Relaxed structures: PbI2

In PbI2, every I atom was replaced by Cl or Br. Each began in the structure of PbI2, and the atoms and the lattice relaxed within its symmetry.

PbI2 (R-3m), relaxed in rVV10:
{"group": "R-3m", "cell": {"a": 4.603, "c": 21.105}, "sites": [["I", "6c", 0, 0, 0.2423], ["Pb", "3a", 0, 0, 0]]}

PbBr2 (R-3m), relaxed in rVV10:
{"group": "R-3m", "cell": {"a": 4.472, "c": 18.55}, "sites": [["Br", "6c", 0, 0, 0.2425], ["Pb", "3a", 0, 0, 0]]}
